Relaxed structures: Sr2PtZn

In Sr2PtZn, every Zn atom was replaced by Li, Ag, Cd or Hg. Each began in the structure of Sr2PtZn, and the atoms and the lattice relaxed within its symmetry.

Sr2PtZn (R3m), relaxed in PBEsol:
{"group": "R3m", "cell": {"a": 4.389, "c": 23.003}, "sites": [["Pt", "3a", 0, 0, 0.4186], ["Sr", "3a", 0, 0, 0.0009], ["Sr", "3a", 0, 0, 0.1703], ["Zn", "3a", 0, 0, 0.7524]]}

Sr2PtZn (R3m), relaxed in HSE06:
{"group": "R3m", "cell": {"a": 4.438, "c": 23.678}, "sites": [["Pt", "3a", 0, 0, 0.4186], ["Sr", "3a", 0, 0, 0.0006], ["Sr", "3a", 0, 0, 0.1706], ["Zn", "3a", 0, 0, 0.7524]]}

Sr2PtLi (R3m), relaxed in PBEsol:
{"group": "R3m", "cell": {"a": 4.36, "c": 22.922}, "sites": [["Li", "3a", 0, 0, 0.2477], ["Pt", "3a", 0, 0, 0.5813], ["Sr", "3a", 0, 0, 0.8293], ["Sr", "3a", 0, 0, 0.9995]]}

Sr2PtLi (R3m), relaxed in HSE06:
{"group": "R3m", "cell": {"a": 4.417, "c": 23.521}, "sites": [["Li", "3a", 0, 0, 0.7523], ["Pt", "3a", 0, 0, 0.4187], ["Sr", "3a", 0, 0, 0.0009], ["Sr", "3a", 0, 0, 0.1703]]}

Sr2PtAg (R3m), relaxed in PBEsol:
{"group": "R3m", "cell": {"a": 4.59, "c": 22.181}, "sites": [["Ag", "3a", 0, 0, 0.7528], ["Pt", "3a", 0, 0, 0.4183], ["Sr", "3a", 0, 0, 0.0026], ["Sr", "3a", 0, 0, 0.1686]]}

Sr2PtAg (R3m), relaxed in HSE06:
{"group": "R3m", "cell": {"a": 4.677, "c": 22.494}, "sites": [["Ag", "3a", 0, 0, 0.7527], ["Pt", "3a", 0, 0, 0.4182], ["Sr", "3a", 0, 0, 0.0036], ["Sr", "3a", 0, 0, 0.1677]]}

Sr2PtCd (R3m), relaxed in PBEsol:
{"group": "R3m", "cell": {"a": 4.643, "c": 22.344}, "sites": [["Cd", "3a", 0, 0, 0.2473], ["Pt", "3a", 0, 0, 0.5819], ["Sr", "3a", 0, 0, 0.8291], ["Sr", "3a", 0, 0, 0.9995]]}

Sr2PtCd (R3m), relaxed in HSE06:
{"group": "R3m", "cell": {"a": 4.689, "c": 23.185}, "sites": [["Cd", "3a", 0, 0, 0.2474], ["Pt", "3a", 0, 0, 0.5818], ["Sr", "3a", 0, 0, 0.8294], ["Sr", "3a", 0, 0, 0.9992]]}

Sr2PtHg (R3m), relaxed in PBEsol:
{"group": "R3m", "cell": {"a": 4.687, "c": 21.951}, "sites": [["Hg", "3a", 0, 0, 0.753], ["Pt", "3a", 0, 0, 0.4179], ["Sr", "3a", 0, 0, 0.0016], ["Sr", "3a", 0, 0, 0.1698]]}

Sr2PtHg (R3m), relaxed in HSE06:
{"group": "R3m", "cell": {"a": 4.738, "c": 22.711}, "sites": [["Hg", "3a", 0, 0, 0.247], ["Pt", "3a", 0, 0, 0.5822], ["Sr", "3a", 0, 0, 0.8311], ["Sr", "3a", 0, 0, 0.9975]]}

Sr2PtLi (R3m), held on the lattice of Sr2PtZn, relaxed in r2SCAN:
{"group": "R3m", "cell": {"a": 4.415, "c": 23.624}, "sites": [["Li", "3a", 0, 0, 0.2477], ["Pt", "3a", 0, 0, 0.5813], ["Sr", "3a", 0, 0, 0.8304], ["Sr", "3a", 0, 0, 0.9984]]}

Sr2PtLi (R3m), held on the lattice of Sr2PtZn, relaxed in PBEsol:
{"group": "R3m", "cell": {"a": 4.389, "c": 23.017}, "sites": [["Li", "3a", 0, 0, 0.2477], ["Pt", "3a", 0, 0, 0.5813], ["Sr", "3a", 0, 0, 0.83], ["Sr", "3a", 0, 0, 0.9988]]}

Sr2PtLi (R3m), held on the lattice of Sr2PtZn, relaxed in HSE06:
{"group": "R3m", "cell": {"a": 4.438, "c": 23.687}, "sites": [["Li", "3a", 0, 0, 0.7523], ["Pt", "3a", 0, 0, 0.4187], ["Sr", "3a", 0, 0, 0.0017], ["Sr", "3a", 0, 0, 0.1696]]}
